Computed properties of SnGe2N4 (Imma)

The starting structure is that of Ge3N4 (Fd-3m), with 1/3 of the Ge replaced by Sn in one ordered arrangement.

How was it computed?
We optimised the atoms and lattice with plane-wave PBEsol in our DFT code, keeping the symmetry. We then ran the hybrid HSE06@PBE (GPAW) on the result. For comparison we relaxed it with the machine-learned potential PET-OMAD-S.

Computing times, on virtual CPUs of a shared Intel Xeon (Granite Rapids) server
Method | k-points | One run
PBEsol (our DFT code) | 5×5×5 | 92 s on 1 CPU
r2SCAN+rVV10 (our DFT code) | 5×5×5 | 56 s on 1 CPU
HSE06@PBE (GPAW) | 3×3×3 | not given
PET-OMAD-S | n/a | under 1 s on 1 CPU
One run is the wall time to compute the 14-atom cell from scratch, at fixed geometry with those k-points, plus any analysis of its bands, orbitals and charges, which differs between methods.

Where are the atoms?
The crystal is orthorhombic (Imma). Its primitive cell in POSCAR format:
SnGe2N4
1.0
-3.0249 -3.0051 4.2522
3.0249 3.0051 4.2522
-3.0249 3.0051 -4.2522
N Ge Sn
8 4 2
Direct
0.7629 0.2652 0.5022
0.2371 0.2393 0.0022
0.767 0.2485 0.0185
0.23 0.2485 0.4815
0.233 0.7515 0.9815
0.77 0.7515 0.5185
0.2371 0.7348 0.4978
0.7629 0.7607 0.9978
0 0.5 0.5
0 0 0
0.3694 0.1194 0.75
0.6306 0.8806 0.25
0.5 0.5 0.5
0 0.5 0

What does the calculation predict?
Property | PBEsol | HSE06@PBE | PET-OMAD-S
Band gap (eV) | 0.72 | 1.86 | n/a
Formation energy (eV/atom) | 0.042 | n/a | −0.003
Volume per atom (Å³) | 11.04 | n/a | 11.03
Bulk modulus (GPa) | 206 | n/a | 201

In PBEsol the gap is direct; the valence edge is mainly N p; the conduction edge is mainly Ge s and N s. In VASP, PBEsol gives a formation energy of −0.001 eV/atom.

What is known of its stability?
At 0 K, PBEsol finds no imaginary vibration at the zone centre. In PBEsol it is unstable against its elements.